Relaxed structures: InGaSSe

In InGaSSe, one Ga atom in 6 was replaced by Al, Ge or Pb. All runs used one cell of 24 atoms, in which the atoms and the lattice relaxed.

Al substituting for Ga in InGaSSe (C2/m), 1 in 6, relaxed in r2SCAN+D3(BJ):
24
Lattice="5.3532 -5.7757 -0.0339 -5.3532 -5.7757 0.0339 3.2224 0 -9.5612" pbc="T T T"
Ga 1.952 -7.687 -9.394
Al 7.185 -5.776 -9.391
Ga 1.952 -3.864 -9.394
S 1.067 -9.635 -8.272
S 1.067 -5.776 -8.272
S 1.067 -1.917 -8.272
Se -1.314 -7.705 -6.489
Se 4.035 -5.776 -6.52
Se -1.314 -3.847 -6.489
In 2.898 -7.7 -5.18
In -2.456 -5.776 -5.159
In 2.898 -3.851 -5.18
In 0.341 -7.7 -4.358
In 5.699 -5.776 -4.397
In 0.341 -3.852 -4.358
Se 4.561 -7.698 -3.054
Se 4.561 -3.854 -3.054
Se -0.81 -5.776 -3.026
S 2.178 -9.625 -1.307
S 2.159 -5.776 -1.317
S 2.178 -1.927 -1.307
Ga 1.276 -7.72 -0.206
Ga 1.276 -3.832 -0.206
Ga -4.132 -5.776 -0.132

Al substituting for Ga in InGaSSe (C2/m), 1 in 6, relaxed in rVV10:
24
Lattice="5.4683 -5.9108 -0.0128 -5.4683 -5.9108 0.0128 3.2547 0 -9.4608" pbc="T T T"
Ga 1.95 -7.86 -9.31
Al 7.279 -5.911 -9.278
Ga 1.95 -3.961 -9.31
S 1.068 -9.877 -8.161
S 1.051 -5.911 -8.151
S 1.068 -1.945 -8.161
Se -1.354 -7.888 -6.481
Se 4.103 -5.911 -6.492
Se -1.354 -3.934 -6.481
In 2.943 -7.88 -5.131
In -2.524 -5.911 -5.137
In 2.943 -3.942 -5.131
In 0.335 -7.88 -4.304
In 5.809 -5.911 -4.331
In 0.335 -3.942 -4.304
Se 4.645 -7.875 -2.963
Se -0.847 -5.911 -2.955
Se 4.645 -3.946 -2.963
S 2.215 -9.848 -1.318
S 2.215 -5.911 -1.331
S 2.215 -1.974 -1.318
Ga 1.307 -7.9 -0.193
Ga 1.307 -3.922 -0.193
Ga -4.248 -5.911 -0.13

Al substituting for Ga in InGaSSe (C2/m), 1 in 6, relaxed in r2SCAN+rVV10:
24
Lattice="5.3724 -5.7775 -0.0315 -5.3724 -5.7775 0.0315 3.2303 0 -9.4565" pbc="T T T"
Ga 1.955 -7.69 -9.295
Al 7.209 -5.777 -9.292
Ga 1.955 -3.865 -9.295
S 1.068 -9.638 -8.17
S 1.067 -5.777 -8.169
S 1.068 -1.917 -8.17
Se 4.046 -5.777 -6.462
Se -1.32 -7.707 -6.432
Se -1.32 -3.848 -6.432
In 2.904 -7.702 -5.122
In -2.468 -5.777 -5.102
In 2.904 -3.852 -5.122
In 0.342 -7.702 -4.309
In 5.719 -5.777 -4.349
In 0.342 -3.853 -4.309
Se 4.576 -7.699 -3.004
Se -0.814 -5.777 -2.978
Se 4.576 -3.856 -3.004
S 2.186 -9.627 -1.307
S 2.165 -5.777 -1.315
S 2.186 -1.928 -1.307
Ga 1.28 -7.722 -0.201
Ga 1.28 -3.833 -0.201
Ga -4.145 -5.777 -0.132

Ge substituting for Ga in InGaSSe (C2/m), 1 in 6, spin-polarized, relaxed in r2SCAN+D3(BJ):
24
Lattice="5.4833 -5.7752 0.0231 -5.4833 -5.7752 -0.0231 3.2089 0 -9.2133" pbc="T T T"
Ga -0.822 -5.775 -9.19
Ga 1.92 -7.746 -9.052
Ga 1.92 -3.804 -9.052
S 6.458 -7.624 -7.974
S 6.458 -3.926 -7.974
S 1.189 -5.775 -7.88
Se 4.056 -9.597 -6.322
Se 4.056 -1.953 -6.322
Se 4.083 -5.775 -6.242
In -2.587 -5.775 -5.051
In 2.919 -7.694 -4.909
In 2.919 -3.856 -4.909
In 0.289 -7.694 -4.273
In 0.289 -3.857 -4.273
In 5.807 -5.775 -4.195
Se -0.901 -5.775 -2.962
Se -0.83 -9.62 -2.879
Se -0.83 -1.931 -2.879
S 1.965 -5.775 -1.337
S 2.239 -9.64 -1.22
S 2.239 -1.91 -1.22
Ga 1.269 -7.742 -0.161
Ga 1.269 -3.809 -0.161
Ge 4.098 -5.775 -0.079

Ge substituting for Ga in InGaSSe (C2/m), 1 in 6, spin-polarized, relaxed in rVV10:
24
Lattice="5.6355 -5.9317 0.0308 -5.6355 -5.9317 -0.0308 3.2843 0 -9.0343" pbc="T T T"
Ga -0.844 -5.932 -9.035
Ga 1.954 -7.962 -8.894
Ga 1.954 -3.902 -8.894
S 6.606 -7.866 -7.737
S 1.225 -5.932 -7.703
S 6.606 -3.998 -7.737
Se 4.131 -9.872 -6.247
Se 4.174 -5.932 -6.176
Se 4.131 -1.991 -6.247
In -2.668 -5.932 -4.923
In 2.991 -7.902 -4.81
In 2.991 -3.962 -4.81
In 0.296 -7.904 -4.211
In 0.296 -3.959 -4.211
In 5.96 -5.932 -4.114
Se -0.842 -9.882 -2.777
Se -0.889 -5.932 -2.843
Se -0.842 -1.981 -2.777
S 2.315 -9.877 -1.272
S 2.031 -5.932 -1.331
S 2.315 -1.987 -1.272
Ga 1.312 -7.969 -0.143
Ga 1.312 -3.895 -0.143
Ge 4.168 -5.932 -0.043

Ge substituting for Ga in InGaSSe (C2/m), 1 in 6, spin-polarized, relaxed in r2SCAN+rVV10:
24
Lattice="5.5033 -5.7793 0.0249 -5.5033 -5.7793 -0.0249 3.2171 0 -9.1107" pbc="T T T"
Ga -0.828 -5.779 -9.093
Ga 1.924 -7.751 -8.956
Ga 1.924 -3.807 -8.956
S 6.478 -7.634 -7.867
S 6.478 -3.924 -7.867
S 1.186 -5.779 -7.781
Se 4.064 -9.605 -6.265
Se 4.064 -1.953 -6.265
Se 4.092 -5.779 -6.186
In -2.599 -5.779 -4.989
In 2.926 -7.7 -4.85
In 2.926 -3.859 -4.85
In 0.289 -7.7 -4.231
In 0.289 -3.859 -4.231
In 5.827 -5.779 -4.15
Se -0.898 -5.779 -2.913
Se -0.832 -9.627 -2.832
Se -0.832 -1.931 -2.832
S 1.979 -5.779 -1.333
S 2.248 -9.645 -1.224
S 2.248 -1.914 -1.224
Ga 1.274 -7.748 -0.155
Ga 1.274 -3.811 -0.155
Ge 4.112 -5.779 -0.075

Pb substituting for Ga in InGaSSe (C2/m), 1 in 6, spin-polarized, relaxed in r2SCAN+D3(BJ):
24
Lattice="5.5893 -5.8338 0.0102 -5.5893 -5.8338 -0.0102 3.2888 0 -9.1166" pbc="T T T"
Ga 2.002 -7.872 -8.934
Ga 2.002 -3.796 -8.934
S 0.901 -9.606 -7.762
S 1.308 -5.834 -7.846
S 0.901 -2.062 -7.762
Se 4.051 -9.735 -6.231
Se 4.109 -5.834 -6.207
Se 4.051 -1.932 -6.231
In 2.946 -7.776 -4.858
In -2.671 -5.834 -4.88
In 2.946 -3.892 -4.858
In 0.28 -7.754 -4.265
In 0.28 -3.913 -4.265
In 5.89 -5.834 -4.242
Se 4.764 -7.774 -2.873
Se -0.896 -5.834 -2.916
Se 4.764 -3.894 -2.873
S 1.875 -5.834 -1.272
S -3.216 -3.848 -1.316
S 2.374 -1.985 -1.306
Ga 1.302 -7.859 -0.117
Ga -3.824 -5.834 -0.14
Pb 4.325 -5.834 -0.069
Ga 1.302 -3.809 -0.117

Pb substituting for Ga in InGaSSe (C2/m), 1 in 6, spin-polarized, relaxed in rVV10:
24
Lattice="5.7252 -5.9908 0.0324 -5.7252 -5.9908 -0.0324 3.3321 0 -8.957" pbc="T T T"
Ga 2 -8.074 -8.797
Ga 2 -3.908 -8.797
S 1.294 -5.991 -7.67
S 0.894 -9.855 -7.581
S 0.894 -2.126 -7.581
Se 4.11 -10.005 -6.168
Se 4.11 -1.976 -6.168
Se 4.18 -5.991 -6.145
In 3.007 -7.985 -4.758
In -2.749 -5.991 -4.785
In 3.007 -3.997 -4.758
In 0.277 -7.961 -4.222
In 6.018 -5.991 -4.157
In 0.277 -4.021 -4.222
Se -0.841 -9.984 -2.794
Se -0.899 -5.991 -2.818
Se -0.841 -1.998 -2.794
S 2.415 -9.94 -1.322
S 1.943 -5.991 -1.295
S 2.415 -2.042 -1.322
Ga 1.341 -8.064 -0.108
Ga -3.957 -5.991 -0.129
Ga 1.341 -3.918 -0.108
Pb 4.416 -5.991 -0.028

Pb substituting for Ga in InGaSSe (C2/m), 1 in 6, spin-polarized, relaxed in r2SCAN+rVV10:
24
Lattice="5.608 -5.8386 0.0114 -5.608 -5.8386 -0.0114 3.2975 0 -9.018" pbc="T T T"
Ga 2.004 -7.875 -8.842
Ga 2.004 -3.803 -8.842
S 0.901 -9.608 -7.661
S 1.301 -5.839 -7.749
S 0.901 -2.069 -7.661
Se 4.06 -9.747 -6.176
Se 4.12 -5.839 -6.157
Se 4.06 -1.93 -6.176
In 2.954 -7.782 -4.805
In -2.682 -5.839 -4.817
In 2.954 -3.895 -4.805
In 0.282 -7.76 -4.222
In 5.91 -5.839 -4.201
In 0.282 -3.917 -4.222
Se -0.893 -5.839 -2.866
Se 4.782 -3.898 -2.83
Se -0.826 -1.941 -2.841
S 2.378 -9.69 -1.309
S 1.894 -5.839 -1.271
S 2.378 -1.988 -1.309
Ga 1.306 -7.863 -0.114
Ga -3.842 -5.839 -0.144
Pb 4.343 -5.839 -0.056
Ga 1.306 -3.814 -0.114
